Relaxed structures: FeSi2

In FeSi2, one Si atom in 16 (site 2 of 2) was replaced by S or Ni. All runs used one cell of 24 atoms, in which the atoms and the lattice relaxed.

S substituting for Si (site 2 of 2) in FeSi2 (Cmce), 1 in 16, spin-polarized, relaxed in PBEsol:
24
Lattice="4.9 -3.8177 0.0208 4.9558 3.8888 0.0075 0.0224 -0.0133 7.7577" pbc="T T T"
Fe 2.147 0.013 0.036
Si 3.683 1.759 0.404
Si 6.214 1.788 0.368
Fe 4.947 -2.287 1.483
Si 6.195 -0.254 1.737
Si 3.69 -0.312 1.791
Si 1.23 -0.393 2.104
Si 8.628 -0.253 2.133
Fe 4.938 1.516 2.429
Si 3.605 -2.077 3.524
S 6.204 -1.987 3.545
Fe 2.758 0.038 3.882
Fe 7.07 0.051 3.873
Si 3.719 2.124 4.288
Si 6.202 2.152 4.272
Fe 4.943 -1.501 5.329
Si 1.261 0.297 5.696
Si 8.623 0.397 5.65
Si 3.687 0.333 6.004
Si 6.192 0.363 6.008
Fe 4.947 2.368 6.318
Si 3.688 -1.75 7.409
Si 6.218 -1.714 7.389
Fe 7.75 0.024 7.759

Ni substituting for Si (site 2 of 2) in FeSi2 (Cmce), 1 in 16, spin-polarized, relaxed in PBEsol:
24
Lattice="4.9092 -3.8635 -0.0193 4.8961 3.847 -0.0108 -0.0237 0.0085 7.7443" pbc="T T T"
Fe 7.687 -0.012 -0.022
Si 3.644 1.747 0.373
Si 6.154 1.721 0.381
Fe 4.879 -2.361 1.412
Si 3.654 -0.343 1.729
Si 6.138 -0.408 1.79
Si 8.553 -0.361 2.088
Si 1.217 -0.324 2.119
Fe 4.906 1.48 2.397
Ni 6.132 -2.212 3.484
Si 3.704 -2.121 3.473
Fe 7.053 0.04 3.843
Fe 2.818 -0.021 3.854
Si 3.595 2.12 4.224
Si 6.149 2.103 4.241
Fe 4.846 -1.464 5.366
Si 8.552 0.336 5.608
Si 1.215 0.372 5.575
Si 6.128 0.34 5.96
Si 3.65 0.365 5.996
Fe 4.886 2.373 6.27
Si 3.605 -1.735 7.339
Si 6.133 -1.737 7.35
Fe 2.083 0.006 7.719
